Relaxed structures: ZnSiP2

A uniaxial stress strained ZnSiP2 along [110]. Positive strain is tensile. The atoms and the rest of the lattice relaxed, so that the only stress is the imposed one.

ZnSiP2 (I-42d), relaxed in AM05 (VASP):
{"group": "I-42d", "cell": {"a": 5.36, "c": 10.453}, "sites": [["P", "8d", 0.2348, 0.75, 0.625], ["Si", "4b", 0, 0, 0.5], ["Zn", "4a", 0, 0, 0]]}

ZnSiP2 (I-42d), -1% uniaxial strain along [110], relaxed in r2SCAN (our DFT code):
{"group": "Fdd2", "cell": {"a": 7.529, "b": 7.605, "c": 10.514}, "sites": [["P", "16b", 0.0081, 0.2416, 0.6246], ["Si", "8a", 0, 0, 0.5002], ["Zn", "8a", 0, 0, 0.0005]]}

ZnSiP2 (I-42d), -1% uniaxial strain along [110], relaxed in PBEsol (our DFT code):
{"group": "Fdd2", "cell": {"a": 7.495, "b": 7.571, "c": 10.495}, "sites": [["P", "16b", 0.0069, 0.2428, 0.6246], ["Si", "8a", 0, 0, 0.5003], ["Zn", "8a", 0, 0, 0.0006]]}

ZnSiP2 (I-42d), -1% uniaxial strain along [110], relaxed in AM05 (VASP):
{"group": "Fdd2", "cell": {"a": 7.505, "b": 7.581, "c": 10.501}, "sites": [["P", "16b", 0.0073, 0.2424, 0.6246], ["Si", "8a", 0, 0, 0.5003], ["Zn", "8a", 0, 0, 0.0005]]}

ZnSiP2 (I-42d), -1% uniaxial strain along [110], relaxed in vdW-DF2 (VASP):
{"group": "Fdd2", "cell": {"a": 7.743, "b": 7.821, "c": 10.773}, "sites": [["P", "16b", 0.0099, 0.2399, 0.6247], ["Si", "8a", 0, 0, 0.5002], ["Zn", "8a", 0, 0, 0.0004]]}

ZnSiP2 (I-42d), -1% uniaxial strain along [110], relaxed in HSE12s (our DFT code):
{"group": "Fdd2", "cell": {"a": 7.571, "b": 7.647, "c": 10.501}, "sites": [["P", "16b", 0.0103, 0.2394, 0.6246], ["Si", "8a", 0, 0, 0.5003], ["Zn", "8a", 0, 0, 0.0005]]}

ZnSiP2 (I-42d), -1% uniaxial strain along [110], relaxed in HSE06 (VASP):
{"group": "Fdd2", "cell": {"a": 7.556, "b": 7.633, "c": 10.505}, "sites": [["P", "16b", 0.0098, 0.2399, 0.6246], ["Si", "8a", 0, 0, 0.5003], ["Zn", "8a", 0, 0, 0.0005]]}

ZnSiP2 (I-42d), -2% uniaxial strain along [110], relaxed in r2SCAN (our DFT code):
{"group": "Fdd2", "cell": {"a": 7.453, "b": 7.605, "c": 10.561}, "sites": [["P", "16b", 0.0077, 0.2417, 0.6242], ["Si", "8a", 0, 0, 0.5005], ["Zn", "8a", 0, 0, 0.0011]]}

ZnSiP2 (I-42d), -2% uniaxial strain along [110], relaxed in PBEsol (our DFT code):
{"group": "Fdd2", "cell": {"a": 7.419, "b": 7.572, "c": 10.543}, "sites": [["P", "16b", 0.0066, 0.2428, 0.6242], ["Si", "8a", 0, 0, 0.5005], ["Zn", "8a", 0, 0, 0.0012]]}

ZnSiP2 (I-42d), -2% uniaxial strain along [110], relaxed in AM05 (VASP):
{"group": "Fdd2", "cell": {"a": 7.429, "b": 7.582, "c": 10.549}, "sites": [["P", "16b", 0.0069, 0.2424, 0.6242], ["Si", "8a", 0, 0, 0.5005], ["Zn", "8a", 0, 0, 0.0011]]}

ZnSiP2 (I-42d), -2% uniaxial strain along [110], relaxed in vdW-DF2 (VASP):
{"group": "Fdd2", "cell": {"a": 7.665, "b": 7.82, "c": 10.817}, "sites": [["P", "16b", 0.0095, 0.2399, 0.6244], ["Si", "8a", 0, 0, 0.5004], ["Zn", "8a", 0, 0, 0.0008]]}

ZnSiP2 (I-42d), -2% uniaxial strain along [110], relaxed in HSE12s (our DFT code):
{"group": "Fdd2", "cell": {"a": 7.494, "b": 7.648, "c": 10.548}, "sites": [["P", "16b", 0.0099, 0.2394, 0.6242], ["Si", "8a", 0, 0, 0.5005], ["Zn", "8a", 0, 0, 0.0011]]}

ZnSiP2 (I-42d), -2% uniaxial strain along [110], relaxed in HSE06 (VASP):
{"group": "Fdd2", "cell": {"a": 7.48, "b": 7.634, "c": 10.553}, "sites": [["P", "16b", 0.0094, 0.2399, 0.6242], ["Si", "8a", 0, 0, 0.5005], ["Zn", "8a", 0, 0, 0.0011]]}

ZnSiP2 (I-42d), -3% uniaxial strain along [110], relaxed in r2SCAN (our DFT code):
{"group": "Fdd2", "cell": {"a": 7.377, "b": 7.606, "c": 10.607}, "sites": [["P", "16b", 0.0073, 0.2417, 0.6238], ["Si", "8a", 0, 0, 0.5007], ["Zn", "8a", 0, 0, 0.0017]]}

ZnSiP2 (I-42d), -3% uniaxial strain along [110], relaxed in PBEsol (our DFT code):
{"group": "Fdd2", "cell": {"a": 7.343, "b": 7.574, "c": 10.591}, "sites": [["P", "16b", 0.0062, 0.2427, 0.6237], ["Si", "8a", 0, 0, 0.5007], ["Zn", "8a", 0, 0, 0.0018]]}

ZnSiP2 (I-42d), -3% uniaxial strain along [110], relaxed in AM05 (VASP):
{"group": "Fdd2", "cell": {"a": 7.354, "b": 7.584, "c": 10.596}, "sites": [["P", "16b", 0.0065, 0.2424, 0.6238], ["Si", "8a", 0, 0, 0.5007], ["Zn", "8a", 0, 0, 0.0018]]}

ZnSiP2 (I-42d), -3% uniaxial strain along [110], relaxed in vdW-DF2 (VASP):
{"group": "Fdd2", "cell": {"a": 7.587, "b": 7.82, "c": 10.86}, "sites": [["P", "16b", 0.0091, 0.24, 0.6241], ["Si", "8a", 0, 0, 0.5006], ["Zn", "8a", 0, 0, 0.0012]]}

ZnSiP2 (I-42d), -3% uniaxial strain along [110], relaxed in r2SCAN+D3(BJ)-ATM (our DFT code):
{"group": "Fdd2", "cell": {"a": 7.349, "b": 7.577, "c": 10.573}, "sites": [["P", "16b", 0.0071, 0.2418, 0.6238], ["Si", "8a", 0, 0, 0.5006], ["Zn", "8a", 0, 0, 0.0018]]}

ZnSiP2 (I-42d), -3% uniaxial strain along [110], relaxed in HSE12s (our DFT code):
{"group": "Fdd2", "cell": {"a": 7.418, "b": 7.649, "c": 10.595}, "sites": [["P", "16b", 0.0095, 0.2394, 0.6238], ["Si", "8a", 0, 0, 0.5007], ["Zn", "8a", 0, 0, 0.0017]]}

ZnSiP2 (I-42d), -3% uniaxial strain along [110], relaxed in HSE06 (VASP):
{"group": "Fdd2", "cell": {"a": 7.403, "b": 7.635, "c": 10.599}, "sites": [["P", "16b", 0.009, 0.2399, 0.6238], ["Si", "8a", 0, 0, 0.5007], ["Zn", "8a", 0, 0, 0.0017]]}

ZnSiP2 (I-42d), -3% uniaxial strain along [110], other dimensions held, relaxed in r2SCAN (our DFT code):
{"group": "Fdd2", "cell": {"a": 7.377, "b": 7.605, "c": 10.467}, "sites": [["P", "16b", 0.0072, 0.2417, 0.6238], ["Si", "8a", 0, 0, 0.5007], ["Zn", "8a", 0, 0, 0.0017]]}

ZnSiP2 (I-42d), -3% uniaxial strain along [110], other dimensions held, relaxed in PBEsol (our DFT code):
{"group": "Fdd2", "cell": {"a": 7.343, "b": 7.57, "c": 10.445}, "sites": [["P", "16b", 0.0062, 0.2428, 0.6237], ["Si", "8a", 0, 0, 0.5007], ["Zn", "8a", 0, 0, 0.0019]]}

ZnSiP2 (I-42d), -3% uniaxial strain along [110], other dimensions held, relaxed in AM05 (VASP):
{"group": "Fdd2", "cell": {"a": 7.354, "b": 7.581, "c": 10.453}, "sites": [["P", "16b", 0.0065, 0.2425, 0.6237], ["Si", "8a", 0, 0, 0.5007], ["Zn", "8a", 0, 0, 0.0018]]}

ZnSiP2 (I-42d), -3% uniaxial strain along [110], other dimensions held, relaxed in vdW-DF2 (VASP):
{"group": "Fdd2", "cell": {"a": 7.587, "b": 7.821, "c": 10.729}, "sites": [["P", "16b", 0.0092, 0.24, 0.624], ["Si", "8a", 0, 0, 0.5007], ["Zn", "8a", 0, 0, 0.0013]]}

ZnSiP2 (I-42d), -3% uniaxial strain along [110], other dimensions held, relaxed in HSE12s (our DFT code):
{"group": "Fdd2", "cell": {"a": 7.418, "b": 7.647, "c": 10.453}, "sites": [["P", "16b", 0.0094, 0.2395, 0.6238], ["Si", "8a", 0, 0, 0.5007], ["Zn", "8a", 0, 0, 0.0018]]}

ZnSiP2 (I-42d), -3% uniaxial strain along [110], other dimensions held, relaxed in HSE06 (VASP):
{"group": "Fdd2", "cell": {"a": 7.403, "b": 7.632, "c": 10.456}, "sites": [["P", "16b", 0.0089, 0.24, 0.6238], ["Si", "8a", 0, 0, 0.5007], ["Zn", "8a", 0, 0, 0.0018]]}
